Relaxed structures: ZrGe2

In ZrGe2, a fraction x of the Zr atoms was replaced by Ta. Every composition used one cell of 9 atoms with 3 of these sites, and the atoms and the lattice relaxed.

ZrTa2Ge6 (C222), relaxed in PBEsol (GPAW):
{"group": "C222", "cell": {"a": 4.993, "b": 8.607, "c": 6.841}, "sites": [["Ge", "4h", 0, 0.1614, 0.5], ["Ge", "8l", 0.247, 0.0832, 0.163], ["Ta", "4k", 0.25, 0.25, 0.833], ["Zr", "2c", 0, 0.5, 0.5]]}
